Relaxed structures: SiSn

Hydrostatic pressure was applied to SiSn. The atoms and the lattice relaxed at each pressure.

SiSn (P-6m2), relaxed in r2SCAN+D3(BJ) (VASP):
{"group": "P-6m2", "cell": {"a": 4.214, "c": 6.965}, "sites": [["Si", "2g", 0, 0, 0.1695], ["Sn", "2h", "1/3", "2/3", 0.2973]]}

SiSn (P-6m2), relaxed in rMS-RPBEl (VASP):
{"group": "P-6m2", "cell": {"a": 4.259, "c": 7.017}, "sites": [["Si", "2g", 0, 0, 0.1695], ["Sn", "2h", "1/3", "2/3", 0.2973]]}

SiSn (P-6m2), at 0.5 GPa, relaxed in HSE06 (VASP):
{"group": "P-6m2", "cell": {"a": 4.216, "c": 6.961}, "sites": [["Si", "2g", 0, 0, 0.1698], ["Sn", "2h", "1/3", "2/3", 0.2971]]}

SiSn (P-6m2), at 0.5 GPa, relaxed in PBEsol (Quantum ESPRESSO):
{"group": "P-6m2", "cell": {"a": 4.206, "c": 6.938}, "sites": [["Si", "2g", 0, 0, 0.17], ["Sn", "2h", "1/3", "2/3", 0.2973]]}

SiSn (P-6m2), at 0.5 GPa, relaxed in r2SCAN (VASP):
{"group": "P-6m2", "cell": {"a": 4.221, "c": 6.976}, "sites": [["Si", "2g", 0, 0, 0.1695], ["Sn", "2h", "1/3", "2/3", 0.2972]]}

SiSn (P-6m2), at 0.5 GPa, relaxed in r2SCAN+D3(BJ) (VASP):
{"group": "P-6m2", "cell": {"a": 4.203, "c": 6.948}, "sites": [["Si", "2g", 0, 0, 0.1696], ["Sn", "2h", "1/3", "2/3", 0.2974]]}

SiSn (P-6m2), at 0.5 GPa, relaxed in rMS-RPBEl (VASP):
{"group": "P-6m2", "cell": {"a": 4.248, "c": 6.999}, "sites": [["Si", "2g", 0, 0, 0.1696], ["Sn", "2h", "1/3", "2/3", 0.2974]]}

SiSn (P-6m2), at 0.5 GPa, relaxed in LDA (SIESTA):
{"group": "P-6m2", "cell": {"a": 4.193, "c": 6.915}, "sites": [["Si", "2g", 0, 0, 0.1704], ["Sn", "2h", "1/3", "2/3", 0.2977]]}

SiSn (P-6m2), at 1 GPa, relaxed in HSE06 (VASP):
{"group": "P-6m2", "cell": {"a": 4.205, "c": 6.944}, "sites": [["Si", "2g", 0, 0, 0.1698], ["Sn", "2h", "1/3", "2/3", 0.2972]]}

SiSn (P-6m2), at 1 GPa, relaxed in r2SCAN+D3(BJ) (VASP):
{"group": "P-6m2", "cell": {"a": 4.193, "c": 6.932}, "sites": [["Si", "2g", 0, 0, 0.1696], ["Sn", "2h", "1/3", "2/3", 0.2975]]}

SiSn (P-6m2), at 1 GPa, relaxed in rMS-RPBEl (VASP):
{"group": "P-6m2", "cell": {"a": 4.236, "c": 6.981}, "sites": [["Si", "2g", 0, 0, 0.1696], ["Sn", "2h", "1/3", "2/3", 0.2976]]}

SiSn (P-6m2), at 1 GPa, relaxed in LDA (SIESTA):
{"group": "P-6m2", "cell": {"a": 4.182, "c": 6.898}, "sites": [["Si", "2g", 0, 0, 0.1705], ["Sn", "2h", "1/3", "2/3", 0.2978]]}

SiSn (P-6m2), at 1.5 GPa, relaxed in HSE06 (VASP):
{"group": "P-6m2", "cell": {"a": 4.195, "c": 6.928}, "sites": [["Si", "2g", 0, 0, 0.1699], ["Sn", "2h", "1/3", "2/3", 0.2973]]}

SiSn (P-6m2), at 1.5 GPa, relaxed in PBEsol (Quantum ESPRESSO):
{"group": "P-6m2", "cell": {"a": 4.184, "c": 6.905}, "sites": [["Si", "2g", 0, 0, 0.1701], ["Sn", "2h", "1/3", "2/3", 0.2975]]}

SiSn (P-6m2), at 1.5 GPa, relaxed in r2SCAN (VASP):
{"group": "P-6m2", "cell": {"a": 4.2, "c": 6.943}, "sites": [["Si", "2g", 0, 0, 0.1695], ["Sn", "2h", "1/3", "2/3", 0.2974]]}

SiSn (P-6m2), at 1.5 GPa, relaxed in WC (ABINIT):
{"group": "P-6m2", "cell": {"a": 4.187, "c": 6.912}, "sites": [["Si", "2g", 0, 0, 0.17], ["Sn", "2h", "1/3", "2/3", 0.2975]]}

SiSn (P-6m2), at 1.5 GPa, relaxed in r2SCAN+D3(BJ) (VASP):
{"group": "P-6m2", "cell": {"a": 4.182, "c": 6.916}, "sites": [["Si", "2g", 0, 0, 0.1696], ["Sn", "2h", "1/3", "2/3", 0.2976]]}

SiSn (P-6m2), at 1.5 GPa, relaxed in rMS-RPBEl (VASP):
{"group": "P-6m2", "cell": {"a": 4.225, "c": 6.964}, "sites": [["Si", "2g", 0, 0, 0.1697], ["Sn", "2h", "1/3", "2/3", 0.2977]]}

SiSn (P-6m2), at 1.5 GPa, relaxed in LDA (SIESTA):
{"group": "P-6m2", "cell": {"a": 4.172, "c": 6.882}, "sites": [["Si", "2g", 0, 0, 0.1705], ["Sn", "2h", "1/3", "2/3", 0.2979]]}
